La3FeAl2O9 (Cmmm)

The starting structure is that of LaAlO3 (Pm-3m), with 1/3 of the Al replaced by Fe in one ordered arrangement.

The geometry is from PBEsol (GPAW, 800 eV cutoff) under symmetry constraints. Single-point runs followed with r2SCAN (VASP). Values from the machine-learned potential MACE-MPA-0 follow a separate relaxation.

Computing times, on virtual CPUs of a shared Intel Xeon server
Method | k-points | One run
PBEsol (GPAW) | 7×7×9 | 30 min on 8 CPUs
r2SCAN (VASP) | 7×7×9 | not given
MACE-MPA-0 | n/a | under 1 s on 1 CPU
One run is the wall time to compute the 15-atom cell from scratch, at fixed geometry with those k-points, plus any analysis of its bands, orbitals and charges, which differs between methods.

PBEsol often misses the gap of magnetic compounds like this one. The density of states is a broadened average over interpolated bands, and can be 20% or more from the value at the Fermi level itself. The spins were started parallel, and another order may lie lower. A review of the runs doubts the spin moment per atom and density of states from r2SCAN (VASP), as the run may have ended in a false, metastable or unconverged electronic or spin state. A review of the runs doubts the spin moment per atom from r2SCAN (VASP), as the result may owe much to the strain of another method's geometry.

The crystal is orthorhombic (Cmmm). Its primitive cell in extended XYZ format, in Å:
15
Lattice="6.7836 5.0859 0 -8.4784 0.0001 0 0 0 3.7628" pbc="T T T"
O 4.237 4.237 1.881
O -2.558 3.396 0
O 3.392 2.543 0
O -5.931 0.849 1.881
O -4.239 0 0
O 0.01 4.251 0
O -0.847 2.543 1.881
O 0.863 1.69 0
O -1.705 0.835 0
Al 4.212 4.229 0
Al -5.907 0.857 0
Fe -0.847 2.543 0
La -3.359 1.706 1.881
La 1.664 3.38 1.881
La 0 0 1.881

Property | Method and value
Formation energy (eV/atom) | PBEsol gives −3.039
Spin moment per atom (μB) | PBEsol gives 0.09, r2SCAN gives 0.11
Volume per atom (Å³) | PBEsol gives 10.82, MACE-MPA-0 gives 11.47
Bulk modulus (GPa) | MACE-MPA-0 gives 180
Density of states within 0.4 eV of E_F (states/eV per atom) | PBEsol gives 0.21, r2SCAN gives 0.15

It has no band gap in PBEsol, and the states at the Fermi level are mainly Fe d.

At 0 K, MACE-MPA-0 finds it unstable, with imaginary vibration in a supercell of 30 atoms (down to 142i cm⁻¹).